Relaxed structures: ZrGeSi

Films of ZrGeSi with (110) faces were cut to different thicknesses. Each has the bulk's composition, and bare surfaces. Indices refer to the conventional cell of the ordered crystal (F222). The in-plane lattice was held at the bulk's, and all atoms relaxed.

ZrGeSi (F222), relaxed in PBEsol (GPAW):
{"group": "F222", "cell": {"a": 5.136, "b": 8.724, "c": 9.041}, "sites": [["Ge", "8f", 0, 0.1596, 0], ["Si", "8i", 0.25, 0.0916, 0.25], ["Zr", "4b", 0, 0, 0.5], ["Zr", "4d", 0.25, 0.25, 0.75]]}

ZrGeSi (F222), relaxed in LDA (CP2K):
{"group": "F222", "cell": {"a": 5.107, "b": 8.682, "c": 8.971}, "sites": [["Ge", "8f", 0, 0.1597, 0], ["Si", "8i", 0.25, 0.0914, 0.25], ["Zr", "4b", 0, 0, 0.5], ["Zr", "4d", 0.25, 0.25, 0.75]]}

The (110) surface of ZrGeSi (F222), 4.4 Å film, relaxed in PBEsol (GPAW):
12
Lattice="5.0615 0 0 0 9.0408 0 0 0 16.628" pbc="T T F"
Ge 4.481 0.585 7.039
Ge 1.95 5.105 7.039
Si 1.952 1.647 7.33
Si 4.483 6.167 7.33
Zr 4.48 3.419 7.353
Zr 1.949 7.939 7.353
Si 4.475 1.647 9.298
Zr 1.947 3.419 9.275
Si 1.944 6.167 9.298
Zr 4.478 7.939 9.275
Ge 1.946 0.585 9.589
Ge 4.477 5.105 9.589

The (110) surface of ZrGeSi (F222), 4.4 Å film, relaxed in LDA (CP2K):
12
Lattice="5.0364 0 0 0 8.9711 0 0 0 16.628" pbc="T T F"
Ge 4.458 0.587 7.056
Ge 1.94 5.073 7.056
Si 1.941 1.63 7.329
Si 4.46 6.116 7.329
Zr 4.457 3.389 7.36
Zr 1.939 7.875 7.36
Si 4.454 1.63 9.299
Zr 1.938 3.389 9.268
Si 1.936 6.116 9.299
Zr 4.456 7.875 9.268
Ge 1.937 0.587 9.572
Ge 4.455 5.073 9.572

The (110) surface of ZrGeSi (F222), 6.6 Å film, relaxed in PBEsol (GPAW):
18
Lattice="5.0615 0 0 0 9.0408 0 0 0 18.8441" pbc="T T F"
Ge 3.144 4.794 6.428
Si 4.735 6.841 6.678
Zr 1.229 8.925 7.365
Zr 3.712 2.292 7.471
Ge 0.144 4.487 7.963
Si 2.56 6.723 8.014
Ge 3.774 8.928 8.524
Si 1.182 2.249 8.589
Zr 2.598 4.469 9.422
Zr 0.067 6.761 9.422
Si 4.013 2.249 10.255
Ge 1.421 8.928 10.32
Si 2.635 6.723 10.83
Ge 5.051 4.487 10.881
Zr 1.483 2.292 11.373
Zr 3.966 8.925 11.479
Si 0.46 6.841 12.166
Ge 2.051 4.794 12.416

The (110) surface of ZrGeSi (F222), 6.6 Å film, relaxed in LDA (CP2K):
18
Lattice="5.0364 0 0 0 8.9711 0 0 0 18.8441" pbc="T T F"
Ge 3.168 4.765 6.451
Si 4.732 6.783 6.686
Zr 1.22 8.859 7.39
Zr 3.693 2.274 7.494
Ge 0.147 4.449 7.985
Si 2.551 6.67 8.022
Ge 3.75 8.841 8.503
Si 1.176 2.248 8.578
Zr 2.585 4.441 9.422
Zr 0.066 6.706 9.422
Si 3.994 2.248 10.266
Ge 1.419 8.841 10.341
Si 2.618 6.67 10.822
Ge 5.022 4.449 10.859
Zr 1.476 2.274 11.35
Zr 3.95 8.859 11.454
Si 0.437 6.783 12.158
Ge 2.002 4.765 12.393

The (110) surface of ZrGeSi (F222), 8.9 Å film, relaxed in PBEsol (GPAW):
24
Lattice="5.0615 0 0 0 9.0408 0 0 0 21.0601" pbc="T T F"
Ge 3.076 4.831 6.512
Si 4.793 6.822 6.736
Zr 1.259 8.934 7.211
Zr 3.807 2.291 7.273
Ge 0.13 4.493 8.026
Si 2.537 6.759 8.072
Si 1.28 2.222 8.547
Ge 3.806 8.981 8.52
Zr 2.595 4.481 9.476
Zr 0.036 6.757 9.52
Si 3.995 2.227 10.051
Ge 1.408 9.009 10.059
Ge 0.024 4.488 11.001
Si 2.498 6.748 11.009
Zr 1.396 2.236 11.54
Zr 3.899 9.002 11.584
Ge 2.688 4.46 12.54
Si 0.152 6.743 12.513
Si 3.957 2.239 12.988
Ge 1.303 9.013 13.034
Zr 0.173 4.413 13.849
Zr 2.687 6.811 13.787
Si 1.7 2.301 14.324
Ge 3.418 0.311 14.548

The (110) surface of ZrGeSi (F222), 8.9 Å film, relaxed in LDA (CP2K):
24
Lattice="5.0364 0 0 0 8.9711 0 0 0 21.0601" pbc="T T F"
Ge 3.13 4.862 6.544
Si 4.992 6.659 6.726
Zr 1.215 8.874 7.244
Zr 3.751 2.311 7.358
Ge 0.168 4.472 8.055
Si 2.46 6.702 8.081
Ge 3.75 8.832 8.406
Si 1.239 2.238 8.565
Zr 2.603 4.457 9.503
Zr 0.01 6.709 9.553
Si 4 2.234 10.093
Ge 1.384 8.932 10.057
Ge 0.042 4.446 11.003
Si 2.461 6.719 10.967
Zr 1.415 2.224 11.507
Zr 3.858 8.942 11.557
Si 0.186 6.724 12.495
Ge 2.712 4.347 12.654
Si 4.002 2.216 12.979
Ge 1.257 8.958 13.005
Zr 2.711 6.797 13.702
Zr 0.211 4.389 13.817
Si 1.469 2.174 14.334
Ge 3.331 0.376 14.516
